Relaxed structures: TiO2

The outermost plane of O on both faces of a (110) film of TiO2 was replaced by S or Se. The film has 18 atoms in its cell. They relaxed, at the in-plane lattice that an earlier step gave it.

A (110) film of TiO2, about 10 Å thick, relaxed in PBE (VASP):
18
Lattice="2.9652 0 0 0 6.5705 0 0 0 22.136" pbc="T T F"
O 0 0 6.562
O 1.483 2.068 7.61
O 1.483 4.503 7.61
Ti 1.483 0 7.651
Ti 0 3.285 7.915
O 0 0 9.119
O 0 3.285 9.77
Ti 0 0 11.068
O 1.483 1.345 11.068
Ti 1.483 3.285 11.068
O 1.483 5.226 11.068
O 0 3.285 12.366
O 0 0 13.017
Ti 0 3.285 14.221
Ti 1.483 0 14.485
O 1.483 2.068 14.526
O 1.483 4.503 14.526
O 0 0 15.574

A (110) film of TiO2, about 10 Å thick, with S for the outermost O, spin-polarized, relaxed in PBE (VASP):
18
Lattice="2.9652 0 0 0 6.5705 0 0 0 22.0008" pbc="T T F"
S 0 0 5.788
Ti 1.483 0 7.647
O 1.483 2.055 7.599
O 1.483 4.515 7.599
Ti 0 3.285 7.852
O 0 0 8.952
O 0 3.285 9.695
Ti 0 0 11
O 1.483 1.301 11
Ti 1.483 3.285 11
O 1.483 5.27 11
O 0 3.285 12.306
O 0 0 13.049
Ti 0 3.285 14.149
Ti 1.483 0 14.353
O 1.483 2.055 14.402
O 1.483 4.515 14.402
S 0 0 16.213

A (110) film of TiO2, about 10 Å thick, with Se for the outermost O, spin-polarized, relaxed in PBE (VASP):
18
Lattice="2.9652 0 0 0 6.5705 0 0 0 22.0008" pbc="T T F"
Se 0 0 5.572
O 1.483 2.05 7.579
O 1.483 4.521 7.579
Ti 1.483 0 7.653
Ti 0 3.285 7.847
O 0 0 8.931
O 0 3.285 9.683
Ti 0 0 11
O 1.483 1.298 11
Ti 1.483 3.285 11
O 1.483 5.272 11
O 0 3.285 12.318
O 0 0 13.07
Ti 0 3.285 14.154
Ti 1.483 0 14.348
O 1.483 2.05 14.422
O 1.483 4.521 14.422
Se 0 0 16.429
